Relaxed structures: Ru2CoPt4Cu

Biaxial strain was applied to Ru2CoPt4Cu in the (001) plane. Positive strain is tensile. The atoms and the rest of the lattice relaxed, so that the only stress is the imposed one.

Ru2CoPt4Cu (P4/mmm), spin-polarized, relaxed in rVV10 (our DFT code):
{"group": "P4/mmm", "cell": {"a": 3.879, "c": 7.815}, "sites": [["Co", "1c", 0.5, 0.5, 0], ["Cu", "1d", 0.5, 0.5, 0.5], ["Pt", "4i", 0, 0.5, 0.2475], ["Ru", "1a", 0, 0, 0], ["Ru", "1b", 0, 0, 0.5]]}

Ru2CoPt4Cu (P4/mmm), -0.5% biaxial strain in the (001) plane, spin-polarized, relaxed in PBEsol (VASP):
{"group": "P4/mmm", "cell": {"a": 3.769, "c": 7.679}, "sites": [["Co", "1c", 0.5, 0.5, 0], ["Cu", "1d", 0.5, 0.5, 0.5], ["Pt", "4i", 0, 0.5, 0.2472], ["Ru", "1a", 0, 0, 0], ["Ru", "1b", 0, 0, 0.5]]}

Ru2CoPt4Cu (P4/mmm), -0.5% biaxial strain in the (001) plane, spin-polarized, relaxed in rVV10 (our DFT code):
{"group": "P4/mmm", "cell": {"a": 3.86, "c": 7.858}, "sites": [["Co", "1c", 0.5, 0.5, 0], ["Cu", "1d", 0.5, 0.5, 0.5], ["Pt", "4i", 0, 0.5, 0.2474], ["Ru", "1a", 0, 0, 0], ["Ru", "1b", 0, 0, 0.5]]}

Ru2CoPt4Cu (P4/mmm), -0.5% biaxial strain in the (001) plane, spin-polarized, relaxed in r2SCAN (our DFT code) (doubtful):
{"group": "P4/mmm", "cell": {"a": 3.82, "c": 7.715}, "sites": [["Co", "1c", 0.5, 0.5, 0], ["Cu", "1d", 0.5, 0.5, 0.5], ["Pt", "4i", 0, 0.5, 0.2484], ["Ru", "1a", 0, 0, 0], ["Ru", "1b", 0, 0, 0.5]]}

Ru2CoPt4Cu (P4/mmm), -1% biaxial strain in the (001) plane, spin-polarized, relaxed in PBEsol (VASP):
{"group": "P4/mmm", "cell": {"a": 3.751, "c": 7.722}, "sites": [["Co", "1c", 0.5, 0.5, 0], ["Cu", "1d", 0.5, 0.5, 0.5], ["Pt", "4i", 0, 0.5, 0.2472], ["Ru", "1a", 0, 0, 0], ["Ru", "1b", 0, 0, 0.5]]}

Ru2CoPt4Cu (P4/mmm), -1% biaxial strain in the (001) plane, spin-polarized, relaxed in rVV10 (our DFT code):
{"group": "P4/mmm", "cell": {"a": 3.84, "c": 7.9}, "sites": [["Co", "1c", 0.5, 0.5, 0], ["Cu", "1d", 0.5, 0.5, 0.5], ["Pt", "4i", 0, 0.5, 0.2474], ["Ru", "1a", 0, 0, 0], ["Ru", "1b", 0, 0, 0.5]]}

Ru2CoPt4Cu (P4/mmm), -1% biaxial strain in the (001) plane, spin-polarized, relaxed in r2SCAN (our DFT code) (doubtful):
{"group": "P4/mmm", "cell": {"a": 3.801, "c": 7.76}, "sites": [["Co", "1c", 0.5, 0.5, 0], ["Cu", "1d", 0.5, 0.5, 0.5], ["Pt", "4i", 0, 0.5, 0.2483], ["Ru", "1a", 0, 0, 0], ["Ru", "1b", 0, 0, 0.5]]}

Ru2CoPt4Cu (P4/mmm), -1.5% biaxial strain in the (001) plane, spin-polarized, relaxed in PBEsol (VASP):
{"group": "P4/mmm", "cell": {"a": 3.732, "c": 7.765}, "sites": [["Co", "1c", 0.5, 0.5, 0], ["Cu", "1d", 0.5, 0.5, 0.5], ["Pt", "4i", 0, 0.5, 0.2472], ["Ru", "1a", 0, 0, 0], ["Ru", "1b", 0, 0, 0.5]]}

Ru2CoPt4Cu (P4/mmm), -1.5% biaxial strain in the (001) plane, spin-polarized, relaxed in rVV10 (our DFT code):
{"group": "P4/mmm", "cell": {"a": 3.821, "c": 7.942}, "sites": [["Co", "1c", 0.5, 0.5, 0], ["Cu", "1d", 0.5, 0.5, 0.5], ["Pt", "4i", 0, 0.5, 0.2474], ["Ru", "1a", 0, 0, 0], ["Ru", "1b", 0, 0, 0.5]]}

Ru2CoPt4Cu (P4/mmm), -1.5% biaxial strain in the (001) plane, spin-polarized, relaxed in r2SCAN (our DFT code) (doubtful):
{"group": "P4/mmm", "cell": {"a": 3.782, "c": 7.803}, "sites": [["Co", "1c", 0.5, 0.5, 0], ["Cu", "1d", 0.5, 0.5, 0.5], ["Pt", "4i", 0, 0.5, 0.2482], ["Ru", "1a", 0, 0, 0], ["Ru", "1b", 0, 0, 0.5]]}

Ru2CoPt4Cu (P4/mmm), -1.5% biaxial strain in the (001) plane, other dimensions held, spin-polarized, relaxed in PBEsol (VASP):
{"group": "P4/mmm", "cell": {"a": 3.732, "c": 7.638}, "sites": [["Co", "1c", 0.5, 0.5, 0], ["Cu", "1d", 0.5, 0.5, 0.5], ["Pt", "4i", 0, 0.5, 0.2473], ["Ru", "1a", 0, 0, 0], ["Ru", "1b", 0, 0, 0.5]]}

Ru2CoPt4Cu (P4/mmm), -1.5% biaxial strain in the (001) plane, other dimensions held, spin-polarized, relaxed in rVV10 (our DFT code):
{"group": "P4/mmm", "cell": {"a": 3.821, "c": 7.815}, "sites": [["Co", "1c", 0.5, 0.5, 0], ["Cu", "1d", 0.5, 0.5, 0.5], ["Pt", "4i", 0, 0.5, 0.2476], ["Ru", "1a", 0, 0, 0], ["Ru", "1b", 0, 0, 0.5]]}

Ru2CoPt4Cu (P4/mmm), -1.5% biaxial strain in the (001) plane, other dimensions held, spin-polarized, relaxed in r2SCAN (our DFT code) (doubtful):
{"group": "P4/mmm", "cell": {"a": 3.782, "c": 7.671}, "sites": [["Co", "1c", 0.5, 0.5, 0], ["Cu", "1d", 0.5, 0.5, 0.5], ["Pt", "4i", 0, 0.5, 0.2487], ["Ru", "1a", 0, 0, 0], ["Ru", "1b", 0, 0, 0.5]]}
